Orthorhombic PtBr2I2 from first principles

The starting structure is a calculated one from the Alexandria database (agm005829495).

Method
The geometry is from r2SCAN+D3(BJ) (VASP, 450 eV cutoff) under symmetry constraints. Single-point runs followed with the hybrid HSE06+D3(BJ) (VASP). Values from rev-vdW-DF2 (Quantum ESPRESSO) follow a separate relaxation.

Computing times, on virtual CPUs of a shared Intel Xeon server
Method | k-points | One run
r2SCAN+D3(BJ) (VASP) | 7×7×10 | not given
r2SCAN+D3(BJ) (GPAW) | 7×7×10 | 4.9 min on 8 CPUs
rev-vdW-DF2 (Quantum ESPRESSO) | 7×7×10 | not given
r2SCAN (GPAW) | 7×7×10 | 5.8 min on 8 CPUs
TASK (VASP) | 7×7×10 | not given
HSE06+D3(BJ) (VASP) | 6×6×10 | not given
HSEsol (VASP) | 4×4×6 | not given
RPA@r2SCAN (VASP) | n/a | not given
One run is the wall time to compute the 5-atom cell from scratch, at fixed geometry with those k-points, plus any analysis of its bands, orbitals and charges, which differs between methods. HSE06+D3(BJ) (VASP) takes its exact exchange from every second k-point along each axis. The RPA's time for a cell covers about twenty starts of its program, on the primitive cell and several k-meshes, which count as one run.

The HSE06+D3(BJ) k-mesh misses a band edge, which was reached by a step of 0.12 eV along the r2SCAN+D3(BJ) bands. Spin-orbit coupling is left out of the properties listed below, though the crystal holds I and Pt. The formation energy's elemental references include the Br2 molecule and the I2 molecule.

Properties
Band gap (eV): r2SCAN+D3(BJ) gives 0.39, HSE06+D3(BJ) gives 0.99, rev-vdW-DF2 gives 0.09
Formation energy (eV/atom): r2SCAN+D3(BJ) gives −0.517, rev-vdW-DF2 gives −0.519
Volume per atom (Å³): r2SCAN+D3(BJ) gives 30.03, rev-vdW-DF2 gives 29.96
Harmonic-mean hole mass (m_e): r2SCAN+D3(BJ) gives 0.96

In r2SCAN+D3(BJ) the gap is indirect; the valence edge is mainly Br p and I p; the conduction edge is mainly Pt d and I p.

Stability
The RPA's numerical error is about 5 meV per atom in a crystal with a clear gap and 15 in one without, or at times three times that, so it doesn't resolve smaller differences. In RPA@r2SCAN (VASP), at the r2SCAN+D3(BJ) geometry, this crystal's formation energy from the elements is −0.392 eV/atom.

Structure
The crystal is orthorhombic (Cmmm). Its primitive cell in POSCAR format:
PtBr2I2
1.0
4.1548 -4.5501 0
4.1548 4.5501 0
0 0 3.9711
Br I Pt
2 2 1
Direct
0.3004 0.3004 0
0.6996 0.6996 0
0.8021 0.1979 0.5
0.1979 0.8021 0.5
0 0 0

Pt has 2 Br at 2.50 and 4 I at 2.68 Å.